Tetragonal BaAg2Ga2 from first principles

BaAg2Ga2 was built from BaAg2Ge2 (I4/mmm) by replacing Ge by Si, then replacing Si by Ga.

The geometry is from r2SCAN (our DFT code, 500 eV cutoff) under symmetry constraints. Values from the hybrid HSE06 (our DFT code), PBEsol (our DFT code) and the machine-learned potential SevenNet-l3i5 follow a separate relaxation.

Computing times, on virtual CPUs of a shared AMD EPYC server
Method | k-points | One run
r2SCAN (our DFT code) | 9×9×9 | 49 s on 1 CPU
r2SCAN (VASP) | 9×9×9 | not given
PBEsol (our DFT code) | 9×9×9 | 30 s on 1 CPU
r2SCAN+SOC (our DFT code) | 9×9×9 | 85 s on 1 CPU
r2SCAN-L (VASP) | 9×9×9 | not given
HSE06 (our DFT code) | 7×7×7 | 42 s on 4 CPUs
SevenNet-l3i5 | n/a | under 1 s on 1 CPU
One run is the wall time to compute the 5-atom cell from scratch, at fixed geometry with those k-points, plus any analysis of its bands, orbitals and charges, which differs between methods.

HSE06 tends to make a metal's bands too wide and its moments too large, so a GGA is often nearer to measurement. The density of states is a broadened average over interpolated bands, and can be 20% or more from the value at the Fermi level itself.

Tetragonal, I4/mmm (No. 139), with a = 4.861 Å, c = 9.921 Å
Ga 4e (0, 0, 0.371)
Ag 4d (0, 1/2, 1/4)
Ba 2a (0, 0, 0)

At 0 K, r2SCAN finds no imaginary vibration at the zone centre, though SevenNet-l3i5 finds a vibration that is very soft or unstable.

Formation energy (eV/atom): r2SCAN gives −0.324, HSE06 gives −0.311, PBEsol gives −0.317, SevenNet-l3i5 gives −0.336
Volume per atom (Å³): r2SCAN gives 23.44, HSE06 gives 23.93, PBEsol gives 22.60, SevenNet-l3i5 gives 24.08
Bulk modulus (GPa): HSE06 gives 49, PBEsol gives 60, SevenNet-l3i5 gives 50
Density of states at E_F (states/eV per atom): r2SCAN gives 0.50, HSE06 gives 0.40, PBEsol gives 0.59
Shear modulus (GPa): PBEsol gives 21, SevenNet-l3i5 gives 15
Debye temperature from elasticity (K): PBEsol gives 199, SevenNet-l3i5 gives 175
Highest phonon at Γ (cm⁻¹): r2SCAN gives 181, HSE06 gives 171, PBEsol gives 183, SevenNet-l3i5 gives 130

It has no band gap in r2SCAN. It has none in HSE06 either.